Relaxed structures: CsK3

In CsK3, a fraction x of the K atoms was replaced by Na. Every composition used one cell of 4 atoms with 3 of these sites, and the atoms and the lattice relaxed.

CsNa3 (P4/mmm), relaxed in PBEsol (GPAW):
{"group": "P4/mmm", "cell": {"a": 4.576, "c": 9.698}, "sites": [["Cs", "1b", 0, 0, 0.5], ["Na", "1a", 0, 0, 0], ["Na", "2h", 0.5, 0.5, 0.183]]}
